Relaxed structures: La2RuAlO6

Hydrostatic pressure was applied to La2RuAlO6. The atoms and the lattice relaxed at each pressure.

La2RuAlO6 (P4/mmm), at 2.5 GPa, spin-polarized, relaxed in PBEsol (VASP):
{"group": "P4/mmm", "cell": {"a": 3.838, "c": 7.662}, "sites": [["Al", "1b", 0, 0, 0.5], ["La", "2h", 0.5, 0.5, 0.253], ["O", "2e", 0, 0.5, 0.5], ["O", "2f", 0, 0.5, 0], ["O", "2g", 0, 0, 0.2606], ["Ru", "1a", 0, 0, 0]]}

La2RuAlO6 (P4/mmm), at 5 GPa, spin-polarized, relaxed in PBEsol (VASP):
{"group": "P4/mmm", "cell": {"a": 3.824, "c": 7.633}, "sites": [["Al", "1b", 0, 0, 0.5], ["La", "2h", 0.5, 0.5, 0.253], ["O", "2e", 0, 0.5, 0.5], ["O", "2f", 0, 0.5, 0], ["O", "2g", 0, 0, 0.2607], ["Ru", "1a", 0, 0, 0]]}

La2RuAlO6 (P4/mmm), at 7.5 GPa, spin-polarized, relaxed in PBEsol (VASP):
{"group": "P4/mmm", "cell": {"a": 3.812, "c": 7.606}, "sites": [["Al", "1b", 0, 0, 0.5], ["La", "2h", 0.5, 0.5, 0.253], ["O", "2e", 0, 0.5, 0.5], ["O", "2f", 0, 0.5, 0], ["O", "2g", 0, 0, 0.2608], ["Ru", "1a", 0, 0, 0]]}
